Relaxed structures: PtS2

The crystal structure of PtS2 was changed from octahedral (1T) to trigonal prismatic (2H) or pyrite. The composition was held, and the atoms and the lattice relaxed within each structure's symmetry.

PtS2 (P63/mmc), unstable to distortion according to a learned potential, relaxed in PBE+D3(BJ) (VASP):
{"group": "P6_3/mmc", "cell": {"a": 3.424, "c": 10.377}, "sites": [["Pt", "2c", "1/3", "2/3", 0.25], ["S", "4f", "1/3", "2/3", 0.6122]]}

PtS2 (Pa-3), relaxed in PBE+D3(BJ) (VASP):
{"group": "Pa-3", "cell": {"a": 5.832}, "sites": [["Pt", "4a", 0, 0, 0], ["S", "8c", 0.1397, 0.6397, 0.8603]]}
